HgScAu (Cmcm)

This crystal was built from MgScAu (P-62m; itself a constructed crystal) by replacing Mg by Hg, then relaxing it anew from a structure of space group Pnma.

Method
Structure relaxed by r2SCAN in our DFT code. Relaxed separately: the hybrid HSE06 (our DFT code), PBEsol (our DFT code) and the machine-learned potential MACE-MPA-0.

Computing times, on virtual CPUs of a shared AMD EPYC server
Method | k-points | One run
r2SCAN (our DFT code) | 5×6×4 | 95 s on 1 CPU
PBEsol (our DFT code) | 5×6×4 | 58 s on 1 CPU
LAK (VASP) | 5×6×4 | not given
HSE06 (our DFT code) | 5×6×4 | 82 s on 8 CPUs
HISS (our DFT code) | 5×6×4 | 72 s on 8 CPUs
MACE-MPA-0 | n/a | 1.1 s on 1 CPU
One run is the wall time to compute the 12-atom cell from scratch, at fixed geometry with those k-points, plus any analysis of its bands, orbitals and charges, which differs between methods.

The cell relaxed into a higher symmetry, space group 63. To within 0.02 Å, the relaxed crystal has the higher symmetry P63/mmc. In a test of crystals so near a higher symmetry, about one in twenty had stopped over 1 meV per atom short of its minimum. HSE06 tends to make a metal's bands too wide and its moments too large, so a GGA is often nearer to measurement. The density of states is a broadened average over interpolated bands, and can be 20% or more from the value at the Fermi level itself.

Structure
The crystal is orthorhombic (Cmcm). Its 12-atom cell in extended XYZ format, in Å:
12
Lattice="5.8819 0 0 0 4.8227 0 0 0 8.3718" pbc="T T T"
Hg 2.941 1.206 2.093
Hg 2.941 3.617 6.279
Hg 0 3.617 6.279
Hg 0 1.206 2.093
Sc 4.411 1.206 4.881
Sc 1.47 3.617 3.491
Sc 4.411 3.617 0.695
Sc 1.47 1.206 7.677
Au 4.411 1.206 7.669
Au 1.47 3.617 0.702
Au 4.411 3.617 3.484
Au 1.47 1.206 4.888

Properties
Method | Formation energy (eV/atom) | Volume per atom (Å³) | Bulk modulus (GPa) | Density of states within 0.4 eV of E_F (states/eV per atom)
r2SCAN | −0.618 | 19.79 | n/a | 0.52
HSE06 | −0.612 | 19.89 | n/a | 0.43
PBEsol | −0.636 | 19.24 | n/a | 0.53
MACE-MPA-0 | −0.556 | 20.45 | 85 | n/a

It has no band gap in r2SCAN. It has none in HSE06 or HISS either.

Stability
At 0 K, r2SCAN finds a vibration that is very soft or unstable.